Relaxed structures: SbVS4

In SbVS4, every S atom was replaced by O, Se or Te. Each began in the structure of SbVS4, and the atoms and the lattice relaxed within its symmetry.

SbVTe4 (P-6m2), spin-polarized, unstable to distortion according to a learned potential, relaxed in PBE+D3(BJ) (VASP):
{"group": "P-6m2", "cell": {"a": 3.624, "c": 14.098}, "sites": [["Sb", "1d", "1/3", "2/3", 0.5], ["Te", "2g", 0, 0, 0.3443], ["Te", "2h", "1/3", "2/3", 0.1218], ["V", "1a", 0, 0, 0]]}
